Relaxed structures: Li4HF3

A uniaxial stress strained Li4HF3 along [111]. Positive strain is tensile. The atoms and the rest of the lattice relaxed, so that the only stress is the imposed one.

Li4HF3 (Pm-3m), relaxed in HSE06 (VASP):
{"group": "Pm-3m", "cell": {"a": 4.012}, "sites": [["F", "3d", 0, 0, 0.5], ["H", "1b", 0.5, 0.5, 0.5], ["Li", "1a", 0, 0, 0], ["Li", "3c", 0, 0.5, 0.5]]}

Li4HF3 (Pm-3m), relaxed in r2SCAN (VASP):
{"group": "Pm-3m", "cell": {"a": 3.981}, "sites": [["F", "3d", 0, 0, 0.5], ["H", "1b", 0.5, 0.5, 0.5], ["Li", "1a", 0, 0, 0], ["Li", "3c", 0, 0.5, 0.5]]}

Li4HF3 (Pm-3m), relaxed in LDA (GPAW):
{"group": "Pm-3m", "cell": {"a": 3.951}, "sites": [["F", "3d", 0, 0, 0.5], ["H", "1b", 0.5, 0.5, 0.5], ["Li", "1a", 0, 0, 0], ["Li", "3c", 0, 0.5, 0.5]]}

Li4HF3 (Pm-3m), relaxed in WC (SIESTA):
{"group": "Pm-3m", "cell": {"a": 4.03}, "sites": [["F", "3d", 0, 0, 0.5], ["H", "1b", 0.5, 0.5, 0.5], ["Li", "1a", 0, 0, 0], ["Li", "3c", 0, 0.5, 0.5]]}

Li4HF3 (Pm-3m), -1.5% uniaxial strain along [111], relaxed in HSE06 (VASP):
{"group": "R-3m", "cell": {"a": 5.686, "c": 6.845}, "sites": [["F", "9d", 0, 0.5, 0.5], ["H", "3b", 0, 0, 0.5], ["Li", "3a", 0, 0, 0], ["Li", "9e", 0, 0.5, 0]]}

Li4HF3 (Pm-3m), -1.5% uniaxial strain along [111], relaxed in PBEsol (Quantum ESPRESSO):
{"group": "R-3m", "cell": {"a": 5.682, "c": 6.839}, "sites": [["F", "9d", 0, 0.5, 0.5], ["H", "3b", 0, 0, 0.5], ["Li", "3a", 0, 0, 0], ["Li", "9e", 0, 0.5, 0]]}

Li4HF3 (Pm-3m), -1.5% uniaxial strain along [111], relaxed in r2SCAN (VASP):
{"group": "R-3m", "cell": {"a": 5.64, "c": 6.792}, "sites": [["F", "9d", 0, 0.5, 0.5], ["H", "3b", 0, 0, 0.5], ["Li", "3a", 0, 0, 0], ["Li", "9e", 0, 0.5, 0]]}

Li4HF3 (Pm-3m), -1.5% uniaxial strain along [111], relaxed in LDA (GPAW):
{"group": "R-3m", "cell": {"a": 5.604, "c": 6.741}, "sites": [["F", "9d", 0, 0.5, 0.5], ["H", "3b", 0, 0, 0.5], ["Li", "3a", 0, 0, 0], ["Li", "9e", 0, 0.5, 0]]}

Li4HF3 (Pm-3m), -1.5% uniaxial strain along [111], relaxed in WC (SIESTA):
{"group": "R-3m", "cell": {"a": 5.712, "c": 6.876}, "sites": [["F", "9d", 0, 0.5, 0.5], ["H", "3b", 0, 0, 0.5], ["Li", "3a", 0, 0, 0], ["Li", "9e", 0, 0.5, 0]]}

Li4HF3 (Pm-3m), -0.75% uniaxial strain along [111], relaxed in HSE06 (VASP):
{"group": "R-3m", "cell": {"a": 5.68, "c": 6.897}, "sites": [["F", "9d", 0, 0.5, 0.5], ["H", "3b", 0, 0, 0.5], ["Li", "3a", 0, 0, 0], ["Li", "9e", 0, 0.5, 0]]}

Li4HF3 (Pm-3m), -0.75% uniaxial strain along [111], relaxed in PBEsol (Quantum ESPRESSO):
{"group": "R-3m", "cell": {"a": 5.675, "c": 6.891}, "sites": [["F", "9d", 0, 0.5, 0.5], ["H", "3b", 0, 0, 0.5], ["Li", "3a", 0, 0, 0], ["Li", "9e", 0, 0.5, 0]]}

Li4HF3 (Pm-3m), -0.75% uniaxial strain along [111], relaxed in r2SCAN (VASP):
{"group": "R-3m", "cell": {"a": 5.634, "c": 6.843}, "sites": [["F", "9d", 0, 0.5, 0.5], ["H", "3b", 0, 0, 0.5], ["Li", "3a", 0, 0, 0], ["Li", "9e", 0, 0.5, 0]]}

Li4HF3 (Pm-3m), -0.75% uniaxial strain along [111], relaxed in LDA (GPAW):
{"group": "R-3m", "cell": {"a": 5.595, "c": 6.792}, "sites": [["F", "9d", 0, 0.5, 0.5], ["H", "3b", 0, 0, 0.5], ["Li", "3a", 0, 0, 0], ["Li", "9e", 0, 0.5, 0]]}

Li4HF3 (Pm-3m), -0.75% uniaxial strain along [111], relaxed in WC (SIESTA):
{"group": "R-3m", "cell": {"a": 5.706, "c": 6.928}, "sites": [["F", "9d", 0, 0.5, 0.5], ["H", "3b", 0, 0, 0.5], ["Li", "3a", 0, 0, 0], ["Li", "9e", 0, 0.5, 0]]}

Li4HF3 (Pm-3m), +0.75% uniaxial strain along [111], relaxed in HSE06 (VASP):
{"group": "R-3m", "cell": {"a": 5.669, "c": 7.001}, "sites": [["F", "9d", 0, 0.5, 0.5], ["H", "3b", 0, 0, 0.5], ["Li", "3a", 0, 0, 0], ["Li", "9e", 0, 0.5, 0]]}

Li4HF3 (Pm-3m), +0.75% uniaxial strain along [111], relaxed in PBEsol (Quantum ESPRESSO):
{"group": "R-3m", "cell": {"a": 5.663, "c": 6.995}, "sites": [["F", "9d", 0, 0.5, 0.5], ["H", "3b", 0, 0, 0.5], ["Li", "3a", 0, 0, 0], ["Li", "9e", 0, 0.5, 0]]}

Li4HF3 (Pm-3m), +0.75% uniaxial strain along [111], relaxed in r2SCAN (VASP):
{"group": "R-3m", "cell": {"a": 5.626, "c": 6.947}, "sites": [["F", "9d", 0, 0.5, 0.5], ["H", "3b", 0, 0, 0.5], ["Li", "3a", 0, 0, 0], ["Li", "9e", 0, 0.5, 0]]}

Li4HF3 (Pm-3m), +0.75% uniaxial strain along [111], relaxed in LDA (GPAW):
{"group": "R-3m", "cell": {"a": 5.579, "c": 6.895}, "sites": [["F", "9d", 0, 0.5, 0.5], ["H", "3b", 0, 0, 0.5], ["Li", "3a", 0, 0, 0], ["Li", "9e", 0, 0.5, 0]]}

Li4HF3 (Pm-3m), +0.75% uniaxial strain along [111], relaxed in WC (SIESTA):
{"group": "R-3m", "cell": {"a": 5.694, "c": 7.033}, "sites": [["F", "9d", 0, 0.5, 0.5], ["H", "3b", 0, 0, 0.5], ["Li", "3a", 0, 0, 0], ["Li", "9e", 0, 0.5, 0]]}

Li4HF3 (Pm-3m), +1.5% uniaxial strain along [111], relaxed in HSE06 (VASP):
{"group": "R-3m", "cell": {"a": 5.664, "c": 7.054}, "sites": [["F", "9d", 0, 0.5, 0.5], ["H", "3b", 0, 0, 0.5], ["Li", "3a", 0, 0, 0], ["Li", "9e", 0, 0.5, 0]]}

Li4HF3 (Pm-3m), +1.5% uniaxial strain along [111], relaxed in PBEsol (Quantum ESPRESSO):
{"group": "R-3m", "cell": {"a": 5.658, "c": 7.047}, "sites": [["F", "9d", 0, 0.5, 0.5], ["H", "3b", 0, 0, 0.5], ["Li", "3a", 0, 0, 0], ["Li", "9e", 0, 0.5, 0]]}

Li4HF3 (Pm-3m), +1.5% uniaxial strain along [111], relaxed in r2SCAN (VASP):
{"group": "R-3m", "cell": {"a": 5.621, "c": 6.999}, "sites": [["F", "9d", 0, 0.5, 0.5], ["H", "3b", 0, 0, 0.5], ["Li", "3a", 0, 0, 0], ["Li", "9e", 0, 0.5, 0]]}

Li4HF3 (Pm-3m), +1.5% uniaxial strain along [111], relaxed in LDA (GPAW):
{"group": "R-3m", "cell": {"a": 5.572, "c": 6.946}, "sites": [["F", "9d", 0, 0.5, 0.5], ["H", "3b", 0, 0, 0.5], ["Li", "3a", 0, 0, 0], ["Li", "9e", 0, 0.5, 0]]}

Li4HF3 (Pm-3m), +1.5% uniaxial strain along [111], relaxed in WC (SIESTA):
{"group": "R-3m", "cell": {"a": 5.689, "c": 7.085}, "sites": [["F", "9d", 0, 0.5, 0.5], ["H", "3b", 0, 0, 0.5], ["Li", "3a", 0, 0, 0], ["Li", "9e", 0, 0.5, 0]]}

Li4HF3 (Pm-3m), +1.5% uniaxial strain along [111], other dimensions held, relaxed in HSE06 (VASP):
{"group": "R-3m", "cell": {"a": 5.674, "c": 7.054}, "sites": [["F", "9d", 0, 0.5, 0.5], ["H", "3b", 0, 0, 0.5], ["Li", "3a", 0, 0, 0], ["Li", "9e", 0, 0.5, 0]]}

Li4HF3 (Pm-3m), +1.5% uniaxial strain along [111], other dimensions held, relaxed in PBEsol (Quantum ESPRESSO):
{"group": "R-3m", "cell": {"a": 5.669, "c": 7.047}, "sites": [["F", "9d", 0, 0.5, 0.5], ["H", "3b", 0, 0, 0.5], ["Li", "3a", 0, 0, 0], ["Li", "9e", 0, 0.5, 0]]}

Li4HF3 (Pm-3m), +1.5% uniaxial strain along [111], other dimensions held, relaxed in r2SCAN (VASP):
{"group": "R-3m", "cell": {"a": 5.63, "c": 6.999}, "sites": [["F", "9d", 0, 0.5, 0.5], ["H", "3b", 0, 0, 0.5], ["Li", "3a", 0, 0, 0], ["Li", "9e", 0, 0.5, 0]]}

Li4HF3 (Pm-3m), +1.5% uniaxial strain along [111], other dimensions held, relaxed in LDA (GPAW):
{"group": "R-3m", "cell": {"a": 5.587, "c": 6.946}, "sites": [["F", "9d", 0, 0.5, 0.5], ["H", "3b", 0, 0, 0.5], ["Li", "3a", 0, 0, 0], ["Li", "9e", 0, 0.5, 0]]}

Li4HF3 (Pm-3m), +1.5% uniaxial strain along [111], other dimensions held, relaxed in WC (SIESTA):
{"group": "R-3m", "cell": {"a": 5.7, "c": 7.085}, "sites": [["F", "9d", 0, 0.5, 0.5], ["H", "3b", 0, 0, 0.5], ["Li", "3a", 0, 0, 0], ["Li", "9e", 0, 0.5, 0]]}
